Relaxed structures: Cu2CdGeS2Te2

In Cu2CdGeS2Te2, a fraction x of the Cd atoms was replaced by Zn. Every composition used one cell of 16 atoms with 2 of these sites, and the atoms and the lattice relaxed.

Cu2CdGeS2Te2 (P1), relaxed in r2SCAN (VASP):
16
Lattice="-6.2506 -2.9163 -0.0106 -3.6736 2.9171 -5.2511 2.5783 -5.8345 -5.241" pbc="T T T"
Te -3.203 -4.21 -9.824
Cu -5.002 -5.838 -8.91
S -6.742 -4.424 -8.411
Ge -2.385 -2.691 -7.871
S -4.279 -1.507 -7.344
Cu -6.017 -2.925 -6.842
Te -1.564 -4.209 -5.92
Te -7.815 -1.292 -5.93
Cd -3.672 -5.958 -5.252
Cd -3.672 -0.124 -5.252
Te -5.78 -4.209 -4.583
Cu -1.329 -2.921 -3.658
S -3.069 -1.507 -3.159
Ge -4.962 -2.69 -2.631
S -6.856 -1.507 -2.104
Cu -2.344 -0.008 -1.591

Cu2CdGeS2Te2 (P1), relaxed in PBEsol (GPAW):
16
Lattice="-6.2112 -2.8879 -0.0057 -3.646 2.8878 -5.2043 2.5664 -5.7784 -5.201" pbc="T T T"
Te -3.192 -4.184 -9.749
Cu -4.965 -5.798 -8.84
S -6.668 -4.369 -8.358
Ge -2.363 -2.657 -7.805
S -4.269 -1.479 -7.257
Cu -5.971 -2.909 -6.777
Te -1.533 -4.183 -5.863
Te -7.745 -1.294 -5.867
Cd -3.645 -5.881 -5.206
Cd -3.646 -0.104 -5.205
Te -5.757 -4.182 -4.549
Cu -1.319 -2.909 -3.634
S -3.022 -1.479 -3.153
Ge -4.929 -2.656 -2.605
S -6.835 -1.478 -2.058
Cu -2.326 -0.02 -1.572

Cu2CdGeS2Te2 (P1), relaxed in PBEsol+D3(BJ) (VASP):
16
Lattice="-6.127 -2.8609 0.0003 -3.5918 2.8614 -5.1479 2.5368 -5.7248 -5.1502" pbc="T T T"
Te -3.156 -4.14 -9.644
Cu -4.898 -5.757 -8.734
S -6.565 -4.33 -8.27
Ge -2.323 -2.623 -7.723
S -4.207 -1.467 -7.176
Cu -5.875 -2.894 -6.715
Te -1.491 -4.141 -5.804
Te -7.618 -1.278 -5.803
Cd -3.592 -5.815 -5.148
Cd -3.593 -0.091 -5.147
Te -5.692 -4.139 -4.494
Cu -1.306 -2.895 -3.585
S -2.974 -1.468 -3.121
Ge -4.859 -2.622 -2.574
S -6.743 -1.466 -2.027
Cu -2.284 -0.032 -1.566

Cu4ZnCdGe2S4Te4 (P1), relaxed in PBEsol (GPAW):
16
Lattice="-6.2207 -2.848 -0.0368 -3.6758 2.844 -5.1469 2.5456 -5.7017 -5.1204" pbc="T T T"
Te -3.13 -4.209 -9.659
Cu -5.003 -5.705 -8.794
S -6.692 -4.294 -8.268
Ge -2.377 -2.624 -7.69
S -4.266 -1.4 -7.07
Cu -6.005 -2.806 -6.708
Te -1.547 -4.15 -5.754
Te -7.896 -1.347 -5.816
Cd -3.685 -5.807 -5.163
Zn -3.667 -0.141 -5.145
Te -5.801 -4.139 -4.529
Cu -1.36 -2.855 -3.533
S -3.091 -1.41 -3.22
Ge -4.973 -2.617 -2.614
S -6.872 -1.454 -2.078
Cu -2.339 -0.054 -1.575

Cu4ZnCdGe2S4Te4 (P1), relaxed in PBEsol+D3(BJ) (VASP):
16
Lattice="-6.142 -2.817 -0.0375 -3.6312 2.8151 -5.0923 2.5133 -5.6413 -5.0637" pbc="T T T"
Te -3.093 -4.166 -9.551
Cu -4.948 -5.65 -8.692
S -6.605 -4.247 -8.184
Ge -2.343 -2.591 -7.604
S -4.205 -1.384 -6.988
Cu -5.918 -2.776 -6.657
Te -7.789 -1.328 -5.761
Te -1.515 -4.105 -5.685
Cd -3.649 -5.735 -5.109
Zn -3.614 -0.135 -5.087
Te -5.751 -4.086 -4.483
Cu -1.353 -2.835 -3.474
S -3.053 -1.397 -3.189
Ge -4.916 -2.578 -2.589
S -6.797 -1.439 -2.058
Cu -2.306 -0.068 -1.567

Cu2ZnGeS2Te2 (P1), relaxed in r2SCAN (VASP):
16
Lattice="-6.2746 -2.8251 -0.082 -3.747 2.8252 -5.1294 2.5283 -5.6519 -5.0488" pbc="T T T"
Te -3.234 -4.165 -9.598
Cu -5.129 -5.634 -8.684
S -6.891 -4.217 -8.33
Ge -2.485 -2.6 -7.652
S -4.347 -7.037 -7.058
S -4.348 -1.385 -7.057
Cu -6.106 -2.804 -6.715
Te -8.008 -1.345 -5.795
Te -1.733 -4.171 -5.714
Zn -3.749 -5.795 -5.122
Zn -3.75 -0.144 -5.122
Te -5.762 -4.164 -4.55
Cu -1.382 -2.808 -3.554
S -3.144 -1.391 -3.2
Ge -5.013 -2.599 -2.604
Cu -2.359 0.022 -1.585

Cu2ZnGeS2Te2 (P1), relaxed in PBEsol (GPAW):
16
Lattice="-6.2196 -2.8091 -0.0608 -3.6972 2.8089 -5.0923 2.5236 -5.6211 -5.0343" pbc="T T T"
Te -3.185 -4.155 -9.549
Cu -5.056 -5.608 -8.629
S -6.778 -4.18 -8.277
Ge -2.435 -2.581 -7.61
S -4.311 -6.99 -7.004
S -4.311 -1.37 -7.003
Cu -6.034 -2.797 -6.652
Te -1.685 -4.155 -5.672
Te -7.905 -1.344 -5.731
Zn -3.696 -5.758 -5.095
Zn -3.697 -0.138 -5.093
Te -5.708 -4.154 -4.516
Cu -1.36 -2.798 -3.535
S -3.082 -1.37 -3.184
Ge -4.958 -2.58 -2.577
Cu -2.337 0.013 -1.559
